Tetragonal ZnB2O4 from first principles

ZnB2O4 was derived from MgB2S4 (I4/m) by replacing S by O, then replacing Mg by Zn.

How was it computed?
The geometry is from HSE06 (VASP, 520 eV cutoff) under symmetry constraints. Single-point runs followed with RPA@r2SCAN (VASP). Values from r2SCAN (VASP) follow a separate relaxation.

Computing times, on virtual CPUs of a shared Intel Xeon server
Method | k-points | One run
HSE06 (VASP) | 4×4×4 | 3.9 min on 4 CPUs
r2SCAN (VASP) | 7×7×7 | 4 min on 1 CPU
r2SCAN+D3(BJ) (VASP) | 7×7×7 | 2.6 min on 2 CPUs
mTASK (VASP) | 7×7×7 | 3.3 min on 1 CPU
r2SCAN0 (VASP) | 4×4×4 | 2.2 min on 6 CPUs
RPA@r2SCAN (VASP) | n/a | 35 min on 8 CPUs
HSE06+BSE (VASP) | 8×8×8 | 18 min on 16 CPUs
One run is the wall time to compute the 7-atom cell from scratch, at fixed geometry with those k-points, plus any analysis of its bands, orbitals and charges, which differs between methods. Semilocal runs correct the energies, forces and stresses of HSE06 (VASP) for a coarse k-mesh, and a single run's time leaves them out. The time of a method with +BSE in its name includes its semilocal bands and screening, but not the run whose gap it borrows. The RPA's time for a cell covers about twenty starts of its program, on the primitive cell and several k-meshes, which count as one run.

The RPA's numerical error is about 5 meV per atom in a crystal with a clear gap and 15 in one without, or at times three times that, so it doesn't resolve smaller differences. The HSE06 k-mesh is coarse, which can put its gap about 0.05 eV off.

Where are the atoms?
data_ZnB2O4
_symmetry_space_group_name_H-M 'I4/m'
_symmetry_Int_Tables_number 87
_cell_length_a 5.838
_cell_length_b 5.838
_cell_length_c 4.06
_cell_angle_alpha 90
_cell_angle_beta 90
_cell_angle_gamma 90
loop_
_atom_site_label
_atom_site_fract_x
_atom_site_fract_y
_atom_site_fract_z
B1 0 0.5 0.25
Zn1 0 0 0
O1 0.0793 0.3346 0

What does the calculation predict?
Band gap (eV): HSE06 gives 5.43, r2SCAN gives 4.03
Formation energy (eV/atom): HSE06 gives −2.129, r2SCAN gives −2.173, RPA@r2SCAN gives −2.206
Volume per atom (Å³): HSE06 gives 9.88, r2SCAN gives 9.54
Harmonic-mean electron mass (m_e): HSE06 gives 0.644, r2SCAN gives 0.631

In HSE06 the gap is indirect; the valence edge is mainly O p; the conduction edge is mainly Zn s and O s. Excitons were added by the Bethe-Salpeter equation (HSE06+BSE, in VASP), on PBEsol bands moved rigidly to the gap of HSE06. In tests, such excitons' binding energies lay up to 35% above those of published calculations. The ions are held still. In a polar crystal their screening weakens the real binding, at times severalfold if it is well under 1 eV. The equation's k-mesh and limited bands can put its refractive index 5% off, or 10% near the absorption edge. HSE06's gap is often 1 to 3 eV too narrow in a wide-gap crystal, and about 1 eV in a thin film, which puts the excitons too low by as much, and an index up to 15% too high. In HSE06+BSE, the lowest direct exciton's binding energy is 0.91 eV, the lowest bright exciton's energy is 5.56 eV and the mean refractive index at 589 nm is 1.76. The binding energy counts from the smallest direct gap, and that exciton is dark or weak.

What is known of its stability?
At 0 K, PBEsol in the program VASP finds no imaginary vibration at the zone centre, though the machine-learned potential MACE-MPA-0 finds it unstable, with imaginary vibration in a supercell of 56 atoms (down to 28i cm⁻¹).